Relaxed structures from a DFT study of Ta on Ga's site in GaP (F-43m)

They can include metastable forms and reference structures, such as a clean host or a free molecule. Learned potentials proposed many of the starting structures, and made any amorphous part.

A periodic cell (Ga63P64Ta, charge -1, atomic moments summing to 0.7 μB), relaxed in r2SCAN:
128
Lattice="-10.904 0 10.904 0 10.904 10.904 -10.904 10.904 0" pbc="T T T"
Ga -5.455 5.451 0.003
Ga -2.725 5.45 2.724
Ga -5.455 8.178 2.724
Ga -10.91 13.637 2.745
P -4.088 4.088 4.089
P -6.817 6.812 4.088
P -9.541 9.537 4.09
P -12.271 12.258 4.086
Ga -10.901 5.454 5.447
Ga -8.18 8.178 5.449
Ga -10.905 10.902 5.449
Ga -13.628 13.62 5.444
Ga -5.451 5.452 5.452
Ga -0.004 5.453 5.457
Ga -2.725 8.179 5.454
Ga -5.452 10.896 5.452
Ga -8.178 13.629 5.453
P -6.816 4.089 6.814
P -9.539 6.814 6.816
P -4.087 6.813 6.817
P -12.267 9.538 6.815
P -6.818 9.537 6.818
P -14.993 12.267 6.814
P -9.542 12.265 6.816
P -12.27 14.986 6.815
Ga -5.459 2.719 8.178
Ga -8.18 5.449 8.18
Ga -10.904 8.176 8.178
Ga -5.45 8.178 8.18
Ga -13.632 10.901 8.176
Ga -8.179 10.904 8.178
Ga -2.745 10.905 8.163
Ga -10.905 13.629 8.178
Ga -5.454 13.63 8.178
Ga -13.626 16.355 8.181
Ga -8.178 16.358 8.178
Ga -10.902 19.07 8.178
P -9.539 4.087 9.542
P -12.267 6.811 9.54
P -6.816 6.814 9.539
P -14.991 9.537 9.541
P -9.542 9.54 9.541
P -4.092 9.535 9.543
P -17.717 12.261 9.537
P -12.268 12.265 9.54
P -6.817 12.265 9.541
P -14.992 14.988 9.537
P -9.54 14.991 9.54
P -12.266 17.713 9.542
Ta -10.904 0.032 10.903
Ga -10.905 5.447 10.904
Ga -5.451 5.451 10.9
Ga -13.629 8.175 10.904
Ga -8.179 8.176 10.904
Ga -16.358 10.902 10.904
Ga -10.904 10.905 10.904
Ga -5.451 10.901 10.905
Ga -19.064 13.633 10.905
Ga -13.63 13.63 10.903
Ga -8.178 13.63 10.904
Ga -2.746 13.634 10.905
Ga -10.904 16.354 10.904
Ga -13.631 19.068 10.915
Ga -8.176 19.068 10.893
P -12.27 4.088 12.267
P -14.993 6.815 12.269
P -9.541 6.811 12.267
P -17.717 9.536 12.266
P -12.266 9.54 12.266
P -6.817 9.537 12.267
P -20.41 12.304 12.312
P -14.991 12.265 12.267
P -9.541 12.265 12.268
P -4.091 12.26 12.272
P -17.707 14.998 12.264
P -12.269 14.991 12.268
P -6.816 14.988 12.271
P -15.006 17.712 12.268
P -9.542 17.713 12.266
P -12.261 20.42 12.262
Ga -10.905 8.176 13.629
Ga -19.063 10.907 13.647
Ga -13.629 10.903 13.63
Ga -8.177 10.901 13.631
Ga -16.354 13.629 13.63
Ga -10.904 13.63 13.63
Ga -5.447 13.622 13.629
Ga -19.083 16.349 13.629
Ga -13.632 16.358 13.629
Ga -8.183 16.355 13.626
Ga -16.36 19.077 13.634
Ga -10.907 19.071 13.63
Ga -13.631 21.767 13.629
P -12.269 6.814 14.993
P -14.99 9.537 14.99
P -9.542 9.538 14.992
P -17.705 12.27 15.006
P -12.266 12.265 14.993
P -6.816 12.267 14.994
P -20.449 15 15.005
P -14.992 14.992 14.992
P -9.538 14.987 14.993
P -17.722 17.712 14.992
P -12.268 17.715 14.998
P -15.008 20.443 15.005
Ga -10.904 10.901 16.359
Ga -13.631 13.629 16.355
Ga -8.181 13.62 16.364
Ga -16.356 16.354 16.356
Ga -19.078 19.079 16.355
Ga -13.634 19.079 16.356
Ga -16.357 21.803 16.356
P -12.268 9.537 17.719
P -15.006 12.269 17.707
P -9.537 12.256 17.723
P -17.72 14.992 17.719
P -12.265 15.001 17.706
P -20.445 17.715 17.713
P -14.99 17.712 17.719
P -17.704 20.442 17.707
Ga -10.899 13.639 19.062
Ga -13.63 16.349 19.083
Ga -16.352 19.078 19.078
Ga -19.079 21.767 19.085
P -12.304 12.309 20.399
P -15.006 14.999 20.448
P -17.707 17.711 20.442
P -20.451 20.419 20.449

A periodic cell (Ga63P64Ta, charge +1, atomic moments summing to 0.7 μB), relaxed in r2SCAN:
128
Lattice="-10.904 0 10.904 0 10.904 10.904 -10.904 10.904 0" pbc="T T T"
Ga -2.757 2.763 0.021
Ga -5.452 5.451 0.013
Ga -8.132 8.131 0.02
Ga -5.457 2.728 2.733
Ga -8.172 5.446 2.732
Ga -2.731 5.46 2.734
Ga -5.448 8.173 2.73
Ga -8.155 10.88 2.745
Ga -2.755 0.031 2.751
Ga -0.022 2.759 2.751
Ga -10.88 8.146 2.752
P -4.088 4.088 4.09
P -6.814 6.814 4.09
P -9.543 9.543 4.094
P -12.261 12.266 4.094
Ga -8.174 2.728 5.45
Ga -10.893 5.453 5.449
Ga -2.729 8.174 5.45
Ga -5.452 0.007 5.452
Ga -2.729 2.728 5.454
Ga -5.452 5.451 5.452
Ga -0.011 5.452 5.455
Ga -13.628 8.178 5.456
Ga -8.175 8.174 5.454
Ga -10.903 10.905 5.463
Ga -5.453 10.889 5.451
Ga -8.181 13.629 5.453
P -6.815 4.088 6.814
P -9.541 6.818 6.815
P -4.09 6.814 6.814
P -12.266 9.539 6.815
P -6.819 9.538 6.818
P -14.99 12.265 6.815
P -9.538 12.268 6.816
P -12.269 14.988 6.816
Ga -8.149 0.032 8.152
Ga -5.447 2.729 8.171
Ga -10.883 2.759 8.153
Ga -2.732 5.446 8.172
Ga -13.629 5.456 8.181
Ga -8.173 5.46 8.17
Ga -0.024 8.146 8.152
Ga -16.347 8.177 8.18
Ga -10.903 8.18 8.18
Ga -5.456 8.173 8.173
Ga -13.628 10.904 8.178
Ga -8.18 10.903 8.18
Ga -2.75 10.881 8.158
Ga -10.906 13.627 8.178
Ga -5.455 13.63 8.182
Ga -8.178 16.346 8.179
P -9.538 4.104 9.538
P -12.268 6.817 9.54
P -6.817 6.817 9.54
P -14.989 9.539 9.541
P -9.542 9.541 9.541
P -4.1 9.541 9.541
P -17.708 12.269 9.544
P -12.267 12.265 9.54
P -6.817 12.268 9.539
P -14.992 14.988 9.539
P -9.539 14.986 9.539
P -12.269 17.703 9.541
Ga -8.146 2.764 10.882
Ga -10.904 5.464 10.904
Ga -5.452 5.451 10.892
Ga -2.771 8.134 10.882
Ga -13.627 8.18 10.906
Ga -8.181 8.18 10.902
Ga -16.343 10.905 10.904
Ga -10.904 10.904 10.904
Ga -5.465 10.905 10.903
Ga -13.629 13.627 10.901
Ga -8.18 13.627 10.906
Ga -10.904 16.34 10.904
Ta -10.901 21.776 10.905
P -12.27 4.104 12.269
P -14.99 6.817 12.268
P -9.541 6.817 12.268
P -17.708 9.54 12.265
P -12.266 9.541 12.267
P -6.818 9.54 12.267
P -20.431 12.308 12.265
P -14.99 12.268 12.269
P -9.541 12.264 12.268
P -4.1 12.269 12.264
P -17.708 15.005 12.269
P -12.269 14.987 12.269
P -6.816 14.987 12.269
P -15.008 17.702 12.273
P -9.538 17.703 12.266
P -12.314 20.398 12.287
Ga -8.179 5.457 13.627
Ga -10.905 8.18 13.628
Ga -5.46 8.177 13.627
Ga -13.628 10.903 13.628
Ga -8.18 10.904 13.629
Ga -16.352 13.631 13.626
Ga -10.902 13.627 13.629
Ga -13.631 16.347 13.628
P -12.266 6.818 14.994
P -14.989 9.538 14.99
P -9.541 9.54 14.993
P -17.716 12.271 14.992
P -12.27 12.268 14.992
P -6.817 12.264 14.994
P -20.441 15.002 14.999
P -14.994 14.989 14.996
P -9.539 14.988 14.992
P -17.719 17.717 14.995
P -12.272 17.709 14.996
P -14.997 20.438 14.995
Ga -10.906 10.905 16.344
Ga -8.181 8.178 16.352
Ga -13.627 13.629 16.355
Ga -16.356 16.354 16.355
P -12.266 9.543 17.714
P -14.996 12.27 17.718
P -9.547 12.266 17.713
P -17.717 14.989 17.716
P -12.27 15.001 17.713
P -20.44 17.709 17.716
P -14.992 17.716 17.717
P -17.715 20.439 17.717
P -12.279 12.304 20.449
P -15.003 15.004 20.443
P -17.703 17.7 20.437
P -20.397 20.395 20.425

A periodic cell (Ga26P27Ta, charge +2), relaxed in HSE06:
54
Lattice="-8.178 0 8.178 0 8.178 8.178 -8.178 8.178 0" pbc="T T T"
Ga -5.403 5.411 0.047
Ga -2.755 2.761 0.058
Ga -5.451 2.742 2.729
Ga -2.733 5.455 2.733
Ga -2.774 0.071 2.773
Ga -0.054 2.764 2.756
Ga -8.135 5.412 2.775
Ga -5.418 8.146 2.759
P -4.088 4.091 4.09
P -6.816 6.823 4.101
P -9.535 9.543 4.109
Ga -5.405 0.071 5.404
Ga -2.726 2.74 5.449
Ga -8.125 2.76 5.425
Ga -0.048 5.411 5.402
Ga -5.446 5.455 5.443
Ga -2.755 8.144 5.423
Ga -10.892 5.469 5.465
Ga -8.177 8.18 5.468
Ga -5.466 10.899 5.466
P -6.817 4.112 6.816
P -9.537 6.821 6.819
P -4.104 6.823 6.815
P -12.244 9.544 6.819
P -6.817 9.542 6.818
P -9.534 12.257 6.82
Ga -5.419 2.765 8.119
Ga -2.776 5.411 8.125
Ga -8.178 5.472 8.178
Ga -10.888 8.18 8.179
Ga -5.468 8.181 8.177
Ga -8.178 10.892 8.178
Ta -8.162 16.258 8.193
P -9.539 4.112 9.541
P -12.253 6.823 9.541
P -6.818 6.821 9.538
P -9.538 9.542 9.538
P -4.111 9.545 9.538
P -15.008 9.562 9.518
P -6.822 12.259 9.536
P -12.275 12.26 9.554
P -9.61 14.96 9.595
Ga -5.464 5.468 10.89
Ga -8.179 8.181 10.887
Ga -10.891 10.899 10.889
P -6.82 9.544 12.247
P -9.539 6.823 12.254
P -12.264 9.569 12.27
P -14.978 12.26 12.258
P -9.557 12.258 12.279
P -12.266 14.984 12.267
P -14.933 14.96 14.929
P -9.508 9.537 15.034
P -12.255 12.258 14.979

A periodic cell (Ga26P27Ta, charge +1, net moment 1 μB), relaxed in HSE06:
54
Lattice="-8.178 0 8.178 0 8.178 8.178 -8.178 8.178 0" pbc="T T T"
Ga -2.736 2.748 0.033
Ga -5.403 5.411 0.025
Ga -5.452 2.732 2.731
Ga -0.03 2.757 2.746
Ga -2.729 5.461 2.737
Ga -5.437 8.167 2.737
Ga -2.756 0.045 2.754
Ga -8.157 5.423 2.752
P -4.088 4.091 4.09
P -6.82 6.822 4.086
P -9.536 9.543 4.097
Ga -5.423 0.045 5.426
Ga -2.726 2.732 5.448
Ga -8.15 2.754 5.435
Ga -0.023 5.425 5.427
Ga -5.449 5.462 5.441
Ga -2.74 8.167 5.44
Ga -10.895 5.461 5.459
Ga -8.178 8.181 5.457
Ga -5.459 10.901 5.462
P -6.813 4.111 6.809
P -9.538 6.82 6.816
P -4.097 6.821 6.813
P -12.255 9.545 6.818
P -6.816 9.539 6.816
P -9.54 12.259 6.819
Ga -5.438 2.754 8.144
Ga -2.77 5.418 8.152
Ga -8.178 5.464 8.178
Ga -10.896 8.18 8.177
Ga -5.46 8.181 8.179
Ga -8.178 10.897 8.178
Ta -8.168 16.276 8.185
P -9.543 4.111 9.547
P -12.258 6.82 9.542
P -6.817 6.82 9.541
P -9.539 9.539 9.54
P -4.101 9.545 9.54
P -15.002 9.59 9.527
P -12.28 12.257 9.547
P -6.814 12.258 9.538
P -9.611 14.945 9.58
Ga -5.461 5.462 10.897
Ga -8.178 8.181 10.899
Ga -10.898 10.902 10.892
P -9.536 6.823 12.27
P -6.82 9.543 12.261
P -12.266 9.559 12.267
P -14.984 12.263 12.266
P -9.55 12.26 12.27
P -12.267 14.99 12.268
P -9.526 9.576 15.014
P -12.249 12.252 14.986
P -14.921 14.939 14.956

A periodic cell (Ga26P27Ta, net moment 2 μB), relaxed in HSE06:
54
Lattice="-8.178 0 8.178 0 8.178 8.178 -8.178 8.178 0" pbc="T T T"
Ga -2.735 2.739 0.007
Ga -5.433 5.434 0.007
Ga -2.736 0.007 2.736
Ga -5.451 2.727 2.728
Ga -0.005 2.74 2.736
Ga -8.173 5.434 2.745
P -4.088 4.091 4.09
P -6.813 6.818 4.089
P -9.54 9.543 4.089
Ga -5.441 0.007 5.442
Ga -8.173 2.739 5.443
Ga -0.005 5.436 5.436
Ga -2.726 2.727 5.451
Ga -10.902 5.459 5.454
Ga -5.452 5.457 5.451
Ga -8.179 8.181 5.45
Ga -5.457 10.907 5.456
P -6.813 4.095 6.813
P -9.539 6.819 6.817
P -4.089 6.818 6.814
P -12.265 9.543 6.815
P -6.816 9.54 6.817
P -9.54 12.265 6.815
Ga -5.441 2.74 8.17
Ga -2.743 5.436 8.171
Ga -8.178 5.455 8.178
Ga -10.905 8.181 8.177
Ga -5.45 8.181 8.179
Ga -8.178 10.906 8.178
Ta -8.174 16.324 8.181
P -9.541 4.095 9.543
P -12.265 6.818 9.543
P -6.816 6.819 9.54
P -9.539 9.54 9.541
P -4.089 9.544 9.543
P -12.271 12.265 9.542
P -6.814 12.264 9.543
P -14.965 9.575 9.567
P -9.578 14.949 9.578
Ga -10.904 5.457 10.905
Ga -5.454 5.459 10.901
Ga -13.613 8.183 10.92
Ga -8.177 8.182 10.906
Ga -10.9 10.907 10.899
P -9.541 6.818 12.268
P -6.814 9.544 12.268
P -12.266 9.558 12.268
P -14.99 12.265 12.263
P -9.544 12.264 12.273
P -12.266 15 12.267
Ga -10.919 8.184 13.615
P -9.566 9.573 14.969
P -12.261 12.264 14.991
P -14.954 14.949 14.957

A periodic cell (Ga26P27Ta, charge -1, net moment 1 μB), relaxed in HSE06:
54
Lattice="-8.178 0 8.178 0 8.178 8.178 -8.178 8.178 0" pbc="T T T"
Ga -0.007 2.746 2.749
P -4.091 4.092 4.087
P -6.817 6.816 4.08
P -9.551 9.536 4.073
Ga -2.736 2.707 5.442
Ga -8.183 8.186 5.438
Ga -5.454 5.462 5.453
Ga -8.181 13.625 5.467
P -6.815 4.093 6.811
P -9.543 6.822 6.811
P -4.083 6.815 6.817
P -12.283 9.537 6.804
P -6.814 9.54 6.811
P -9.551 12.251 6.806
Ta -8.18 0.075 8.173
Ga -8.181 5.456 8.175
Ga -10.917 8.186 8.171
Ga -5.443 8.185 8.18
Ga -13.613 10.916 8.177
Ga -8.18 10.908 8.176
Ga -2.751 10.918 8.175
Ga -10.889 13.621 8.184
Ga -5.469 13.62 8.166
P -9.547 4.095 9.54
P -12.277 6.816 9.534
P -6.818 6.822 9.54
P -9.545 9.54 9.541
P -4.078 9.536 9.549
P -12.271 12.283 9.538
P -6.808 12.251 9.546
P -9.504 14.975 9.497
P -14.958 9.601 9.591
Ga -10.907 5.463 10.898
Ga -5.448 5.467 10.91
Ga -13.617 8.194 10.915
Ga -8.178 8.186 10.914
Ga -10.904 10.921 10.897
Ga -5.447 10.885 10.91
Ga -8.181 13.627 10.883
Ga -10.878 16.302 10.875
P -9.544 6.816 12.271
P -6.808 9.535 12.28
P -12.268 9.567 12.265
P -14.997 12.288 12.27
P -9.544 12.291 12.256
P -12.27 15.026 12.263
Ga -10.922 8.192 13.615
Ga -13.635 10.921 13.629
Ga -8.178 10.927 13.598
Ga -10.914 13.647 13.617
Ga -13.658 16.301 13.655
P -9.586 9.608 14.935
P -12.268 12.284 14.988
P -15.034 14.971 15.03

A periodic cell (Ga26P27Ta, charge -2), relaxed in HSE06:
54
Lattice="-8.178 0 8.178 0 8.178 8.178 -8.178 8.178 0" pbc="T T T"
Ga -5.463 8.177 2.719
Ga -8.167 10.9 2.737
P -4.097 4.076 4.082
P -6.829 6.793 4.07
P -9.555 9.526 4.064
Ga -8.19 8.169 5.424
Ga -2.745 8.177 5.435
Ga -10.921 10.865 5.44
Ga -5.461 5.449 5.451
Ga -8.162 13.609 5.484
P -6.818 4.079 6.806
P -9.553 6.807 6.805
P -4.08 6.794 6.817
P -12.297 9.525 6.804
P -6.818 9.521 6.804
P -9.558 12.228 6.8
Ga -5.499 13.613 8.144
Ta -8.197 0.082 8.155
Ga -8.186 5.439 8.17
Ga -10.934 8.169 8.167
Ga -5.438 8.169 8.175
Ga -13.623 10.9 8.194
Ga -8.186 10.89 8.171
Ga -2.755 10.91 8.153
Ga -10.868 13.615 8.2
P -9.551 4.079 9.538
P -12.29 6.795 9.527
P -6.82 6.808 9.537
P -9.554 9.521 9.54
P -4.073 9.524 9.541
P -6.814 12.23 9.542
P -12.269 12.278 9.53
P -9.474 14.991 9.471
P -14.974 9.572 9.565
Ga -10.909 5.449 10.893
Ga -8.183 8.168 10.919
Ga -10.918 10.909 10.895
Ga -5.452 10.864 10.903
Ga -13.62 13.635 10.913
Ga -8.212 13.611 10.863
Ga -10.863 16.279 10.855
P -9.543 6.793 12.276
P -12.282 9.542 12.253
P -6.816 9.525 12.28
P -15.001 12.278 12.263
P -9.557 12.278 12.252
P -12.276 15.038 12.257
Ga -13.64 10.908 13.618
Ga -8.201 10.912 13.6
Ga -10.934 13.637 13.604
Ga -13.68 16.279 13.668
P -9.601 9.595 14.93
P -12.285 12.278 14.982
P -15.067 14.988 15.05

A periodic cell (Ga26P27Ta, charge -4), relaxed in HSE06:
54
Lattice="-8.178 0 8.178 0 8.178 8.178 -8.178 8.178 0" pbc="T T T"
Ga -6.015 7.593 2.172
Ga -0.216 2.546 2.557
Ga -5.443 2.753 2.734
P -4.06 4.111 4.118
P -9.619 9.513 4.129
P -6.87 6.704 4.154
Ga -8.188 8.168 5.436
Ga -5.391 5.511 5.496
Ga -10.859 10.932 5.495
P -12.227 9.517 6.739
P -6.822 4.16 6.759
P -9.57 6.81 6.789
P -6.82 9.539 6.808
P -9.504 12.343 6.846
P -3.994 6.869 6.854
Ga -5.582 2.584 7.978
Ga -8.195 5.469 8.164
Ga -10.922 8.169 8.172
Ga -5.426 8.195 8.183
Ga -8.17 10.926 8.186
Ga -10.789 13.74 8.315
Ta -15.805 8.742 8.727
P -12.291 12.23 9.411
P -9.602 4.157 9.53
P -12.209 6.709 9.491
P -6.817 6.818 9.539
P -9.546 9.538 9.538
P -9.329 15.2 9.522
P -4.062 9.567 9.555
P -6.804 12.303 9.552
P -14.408 9.993 10.114
Ga -8.174 8.193 10.932
Ga -11.045 10.837 10.902
Ga -13.679 13.5 10.862
Ga -8.285 13.618 10.907
Ga -10.892 16.285 10.882
Ga -10.863 5.51 10.96
P -12.31 9.374 12.226
P -15.134 12.214 12.229
P -9.624 12.206 12.231
P -12.322 14.936 12.212
P -6.802 9.568 12.294
P -9.505 6.866 12.361
Ga -13.637 10.839 13.484
Ga -10.945 13.597 13.592
Ga -13.653 16.288 13.642
Ga -10.809 8.385 13.724
Ga -8.239 10.915 13.659
Ga -16.216 13.734 13.731
P -12.311 12.207 14.91
P -9.338 9.549 15.195
P -15.016 15.197 15.196
Ga -13.63 13.623 16.249
Ga -10.881 10.916 16.288

A periodic cell (Ga26P27Ta, charge -3, net moment 1 μB), relaxed in HSE06:
54
Lattice="-8.178 0 8.178 0 8.178 8.178 -8.178 8.178 0" pbc="T T T"
Ga -6.059 7.622 2.124
Ga -5.442 2.732 2.734
Ga -0.083 2.793 2.779
P -4.069 4.099 4.108
P -6.884 6.725 4.123
P -9.565 9.541 4.086
Ga -8.182 8.176 5.435
Ga -8.201 2.715 5.486
Ga -5.413 5.502 5.466
Ga -10.885 10.895 5.471
P -6.804 4.138 6.786
P -9.553 6.818 6.803
P -4.025 6.849 6.837
P -12.271 9.543 6.792
P -6.814 9.541 6.807
P -9.528 12.297 6.827
Ga -5.398 2.797 8.099
Ga -8.177 5.467 8.18
Ga -10.922 8.176 8.175
Ga -5.428 8.194 8.178
Ga -8.172 10.919 8.186
Ga -10.787 13.725 8.257
Ta -15.973 8.577 8.558
P -12.236 6.728 9.476
P -6.807 6.828 9.547
P -9.549 9.538 9.544
P -12.215 12.322 9.515
P -9.342 15.102 9.496
P -9.57 4.136 9.551
P -4.059 9.547 9.559
P -6.803 12.282 9.552
P -14.614 9.976 9.924
Ga -10.889 5.501 10.941
Ga -8.176 8.193 10.929
Ga -11.016 10.825 10.936
Ga -13.626 13.608 10.908
Ga -8.279 13.573 10.919
Ga -10.846 16.28 10.859
P -12.388 9.367 12.144
P -9.52 6.848 12.33
P -6.795 9.548 12.297
P -9.61 12.191 12.275
P -15.017 12.319 12.318
P -12.269 15.016 12.264
Ga -13.597 10.824 13.517
Ga -10.907 8.326 13.625
Ga -10.923 13.606 13.613
Ga -16.276 13.723 13.743
Ga -13.674 16.281 13.688
P -12.26 12.189 14.927
P -9.446 9.505 15.084
P -15.037 15.099 15.188
Ga -10.869 10.891 16.331
Ga -13.615 13.575 16.255

A periodic cell (Ga26P27Ta, charge -2, net moment 2 μB), relaxed in HSE06:
54
Lattice="-8.178 0 8.178 0 8.178 8.178 -8.178 8.178 0" pbc="T T T"
Ga -5.448 8.179 2.733
Ga -8.162 10.908 2.752
P -4.086 4.083 4.092
P -6.819 6.803 4.077
P -9.547 9.528 4.071
Ga -8.176 8.179 5.437
Ga -2.733 8.158 5.443
Ga -10.91 10.871 5.448
Ga -5.452 5.457 5.458
Ga -8.148 13.63 5.494
P -6.809 4.079 6.815
P -9.541 6.816 6.815
P -4.073 6.798 6.829
P -12.288 9.528 6.809
P -6.807 9.536 6.816
P -9.548 12.248 6.806
Ta -8.217 0.189 8.139
Ga -8.178 5.443 8.178
Ga -10.92 8.179 8.178
Ga -5.433 8.177 8.183
Ga -13.608 10.905 8.198
Ga -8.173 10.911 8.182
Ga -2.762 10.919 8.175
Ga -10.857 13.631 8.212
Ga -5.494 13.634 8.152
P -9.436 15.002 9.448
P -9.542 4.079 9.546
P -12.283 6.805 9.534
P -6.811 6.812 9.544
P -9.541 9.536 9.547
P -12.26 12.28 9.545
P -4.063 9.523 9.556
P -14.933 9.581 9.61
P -6.799 12.249 9.558
Ga -10.902 5.457 10.899
Ga -8.174 8.177 10.921
Ga -10.909 10.909 10.917
Ga -5.44 10.867 10.915
Ga -13.613 13.634 10.92
Ga -8.2 13.635 10.866
Ga -10.842 16.26 10.855
P -9.529 6.797 12.279
P -12.263 9.535 12.27
P -6.8 9.523 12.29
P -14.986 12.281 12.274
P -9.546 12.291 12.259
P -12.266 15.034 12.268
Ga -13.616 10.909 13.625
Ga -8.177 10.923 13.59
Ga -10.917 13.635 13.617
Ga -13.681 16.26 13.689
P -9.652 9.645 14.873
P -12.273 12.289 14.991
P -15.09 15.001 15.093

A periodic cell (Ga26P27Ta, charge -1, net moment 3 μB), relaxed in HSE06:
54
Lattice="-8.178 0 8.178 0 8.178 8.178 -8.178 8.178 0" pbc="T T T"
Ga -5.444 8.171 2.738
P -4.087 4.086 4.091
P -6.819 6.811 4.091
P -9.542 9.541 4.084
Ga -8.176 8.182 5.45
Ga -2.737 8.158 5.436
Ga -5.455 5.455 5.459
Ga -10.898 10.901 5.459
P -6.81 4.077 6.815
P -9.539 6.811 6.816
P -4.085 6.808 6.824
P -12.274 9.54 6.815
P -6.81 9.547 6.815
P -9.539 12.275 6.816
Ta -8.209 0.08 8.148
Ga -8.178 5.442 8.178
Ga -10.907 8.181 8.178
Ga -5.448 8.181 8.18
Ga -13.627 10.899 8.2
Ga -8.176 10.916 8.18
Ga -10.89 13.638 8.199
P -9.539 4.077 9.547
P -12.268 6.813 9.538
P -6.814 6.809 9.543
P -9.542 9.547 9.544
P -4.079 9.537 9.546
P -12.266 12.265 9.536
P -6.812 12.276 9.545
P -9.522 14.985 9.537
P -14.944 9.539 9.592
Ga -10.899 5.455 10.899
Ga -8.177 8.182 10.907
Ga -16.335 10.899 10.909
Ga -10.91 10.908 10.918
Ga -5.454 10.9 10.9
Ga -13.624 13.623 10.907
Ga -8.19 13.64 10.898
Ga -10.889 16.331 10.895
P -9.53 6.806 12.267
P -12.264 9.533 12.269
P -6.808 9.538 12.274
P -14.994 12.266 12.266
P -9.537 12.272 12.268
P -12.265 15.004 12.269
Ga -13.616 10.908 13.624
Ga -8.185 10.912 13.614
Ga -16.333 13.636 13.64
Ga -10.906 13.622 13.63
Ga -13.64 16.331 13.644
P -9.628 9.591 14.903
P -12.268 12.273 15.001
P -15.001 14.986 15.01
Ga -10.917 10.913 16.347
Ga -13.64 13.642 16.345

A periodic cell (Ga26P27Ta, charge +2), relaxed in DD-RSH-CAM:
54
Lattice="-8.178 0 8.178 0 8.178 8.178 -8.178 8.178 0" pbc="T T T"
Ga -5.403 5.412 0.047
Ga -2.753 2.759 0.057
Ga -5.452 2.743 2.728
Ga -2.733 5.455 2.734
Ga -2.774 0.072 2.773
Ga -0.054 2.763 2.755
Ga -8.136 5.412 2.775
Ga -5.42 8.149 2.757
P -4.088 4.091 4.09
P -6.816 6.824 4.1
P -9.533 9.543 4.11
Ga -5.404 0.072 5.404
Ga -2.725 2.74 5.449
Ga -8.126 2.758 5.428
Ga -0.048 5.411 5.401
Ga -5.446 5.455 5.443
Ga -2.753 8.146 5.426
Ga -10.892 5.468 5.465
Ga -8.176 8.18 5.469
Ga -5.466 10.899 5.466
P -6.817 4.112 6.816
P -9.537 6.821 6.819
P -4.104 6.824 6.814
P -12.243 9.544 6.82
P -6.817 9.542 6.818
P -9.533 12.258 6.821
Ga -5.42 2.764 8.119
Ga -2.776 5.411 8.125
Ga -8.178 5.472 8.178
Ga -10.887 8.18 8.18
Ga -5.469 8.18 8.176
Ga -8.178 10.891 8.178
Ta -8.161 16.251 8.195
P -9.539 4.113 9.54
P -12.254 6.824 9.541
P -6.818 6.821 9.538
P -9.538 9.542 9.538
P -4.112 9.545 9.537
P -15.013 9.559 9.513
P -6.823 12.261 9.535
P -12.276 12.26 9.555
P -9.61 14.961 9.595
Ga -5.464 5.468 10.89
Ga -8.18 8.18 10.886
Ga -10.891 10.899 10.889
P -6.822 9.545 12.246
P -9.54 6.825 12.254
P -12.264 9.57 12.27
P -14.977 12.26 12.257
P -9.558 12.257 12.28
P -12.266 14.983 12.267
P -14.933 14.961 14.929
P -9.502 9.533 15.04
P -12.254 12.258 14.978

A periodic cell (Ga26P27Ta, charge +1, net moment 1 μB), relaxed in DD-RSH-CAM:
54
Lattice="-8.178 0 8.178 0 8.178 8.178 -8.178 8.178 0" pbc="T T T"
Ga -2.734 2.746 0.035
Ga -5.4 5.409 0.026
Ga -5.453 2.732 2.732
Ga -0.031 2.756 2.746
Ga -2.729 5.462 2.739
Ga -5.439 8.17 2.735
Ga -2.756 0.046 2.754
Ga -8.157 5.425 2.75
P -4.088 4.091 4.09
P -6.82 6.824 4.084
P -9.534 9.543 4.098
Ga -5.423 0.045 5.426
Ga -2.725 2.732 5.448
Ga -8.15 2.752 5.436
Ga -0.023 5.427 5.429
Ga -5.45 5.462 5.439
Ga -2.739 8.17 5.442
Ga -10.895 5.461 5.459
Ga -8.177 8.18 5.458
Ga -5.458 10.901 5.463
P -6.814 4.112 6.808
P -9.538 6.82 6.816
P -4.098 6.823 6.812
P -12.254 9.546 6.818
P -6.816 9.54 6.817
P -9.54 12.26 6.819
Ga -5.44 2.752 8.143
Ga -2.773 5.416 8.15
Ga -8.178 5.464 8.178
Ga -10.896 8.18 8.177
Ga -5.46 8.18 8.179
Ga -8.178 10.897 8.178
Ta -8.167 16.271 8.185
P -9.542 4.112 9.548
P -12.258 6.821 9.543
P -6.817 6.82 9.54
P -9.539 9.54 9.539
P -4.102 9.546 9.54
P -15.006 9.587 9.523
P -12.282 12.256 9.547
P -6.815 12.259 9.538
P -9.614 14.947 9.576
Ga -5.461 5.462 10.897
Ga -8.179 8.18 10.898
Ga -10.898 10.901 10.891
P -9.536 6.825 12.271
P -6.821 9.543 12.26
P -12.266 9.56 12.267
P -14.983 12.263 12.267
P -9.551 12.26 12.269
P -12.267 14.99 12.268
P -9.522 9.572 15.02
P -12.246 12.25 14.985
P -14.919 14.94 14.96

A periodic cell (Ga26P27Ta, net moment 2 μB), relaxed in DD-RSH-CAM:
54
Lattice="-8.178 0 8.178 0 8.178 8.178 -8.178 8.178 0" pbc="T T T"
Ga -2.734 2.738 0.007
Ga -5.432 5.434 0.007
Ga -2.735 0.009 2.736
Ga -5.452 2.727 2.728
Ga -0.005 2.738 2.734
Ga -8.173 5.434 2.745
P -4.088 4.091 4.09
P -6.813 6.819 4.089
P -9.54 9.544 4.09
Ga -5.441 0.008 5.443
Ga -8.173 2.738 5.445
Ga -0.005 5.436 5.435
Ga -2.725 2.728 5.451
Ga -10.902 5.459 5.455
Ga -5.452 5.457 5.451
Ga -8.179 8.181 5.45
Ga -5.457 10.907 5.457
P -6.813 4.096 6.813
P -9.539 6.819 6.817
P -4.089 6.819 6.813
P -12.264 9.544 6.815
P -6.816 9.54 6.817
P -9.54 12.265 6.815
Ga -5.443 2.738 8.17
Ga -2.743 5.436 8.17
Ga -8.178 5.455 8.178
Ga -10.905 8.181 8.177
Ga -5.45 8.181 8.179
Ga -8.178 10.905 8.178
Ta -8.174 16.321 8.182
P -9.542 4.096 9.543
P -12.265 6.819 9.543
P -6.816 6.819 9.54
P -9.539 9.54 9.541
P -4.09 9.544 9.542
P -12.272 12.265 9.542
P -6.814 12.265 9.542
P -14.968 9.571 9.564
P -9.577 14.951 9.577
Ga -10.904 5.457 10.905
Ga -5.454 5.459 10.901
Ga -13.614 8.184 10.92
Ga -8.177 8.181 10.906
Ga -10.899 10.907 10.899
P -9.542 6.819 12.268
P -6.814 9.544 12.268
P -12.266 9.56 12.268
P -14.99 12.265 12.262
P -9.545 12.264 12.274
P -12.266 15 12.267
Ga -10.918 8.185 13.616
P -9.563 9.569 14.973
P -12.26 12.263 14.991
P -14.955 14.951 14.959
